Relaxed structures: ScFeGe

A uniaxial stress strained ScFeGe along [0001]. Positive strain is tensile. Indices refer to the conventional cell of the ordered crystal (P-62m). The atoms and the rest of the lattice relaxed, so that the only stress is the imposed one.

ScFeGe (P-62m), -1.6% uniaxial strain along [0001], spin-polarized, relaxed in PBE (GPAW):
{"group": "P-62m", "cell": {"a": 6.514, "c": 3.902}, "sites": [["Fe", "3f", 0, 0.2297, 0], ["Ge", "1b", 0, 0, 0.5], ["Ge", "2c", "1/3", "2/3", 0], ["Sc", "3g", 0, 0.5801, 0.5]]}

ScFeGe (P-62m), -0.8% uniaxial strain along [0001], spin-polarized, relaxed in PBE (GPAW):
{"group": "P-62m", "cell": {"a": 6.497, "c": 3.934}, "sites": [["Fe", "3f", 0, 0.2284, 0], ["Ge", "1b", 0, 0, 0.5], ["Ge", "2c", "1/3", "2/3", 0], ["Sc", "3g", 0, 0.5788, 0.5]]}

ScFeGe (P-62m), +0.8% uniaxial strain along [0001], spin-polarized, relaxed in PBE (GPAW):
{"group": "P-62m", "cell": {"a": 6.466, "c": 3.997}, "sites": [["Fe", "3f", 0, 0.2264, 0], ["Ge", "1b", 0, 0, 0.5], ["Ge", "2c", "1/3", "2/3", 0], ["Sc", "3g", 0, 0.576, 0.5]]}

ScFeGe (P-62m), +1.6% uniaxial strain along [0001], spin-polarized, relaxed in PBE (GPAW):
{"group": "P-62m", "cell": {"a": 6.45, "c": 4.029}, "sites": [["Fe", "3f", 0, 0.2254, 0], ["Ge", "1b", 0, 0, 0.5], ["Ge", "2c", "1/3", "2/3", 0], ["Sc", "3g", 0, 0.5745, 0.5]]}

ScFeGe (P-62m), +1.6% uniaxial strain along [0001], other dimensions held, spin-polarized, relaxed in PBE (GPAW):
{"group": "P-62m", "cell": {"a": 6.482, "c": 4.029}, "sites": [["Fe", "3f", 0, 0.2254, 0], ["Ge", "1b", 0, 0, 0.5], ["Ge", "2c", "1/3", "2/3", 0], ["Sc", "3g", 0, 0.5755, 0.5]]}
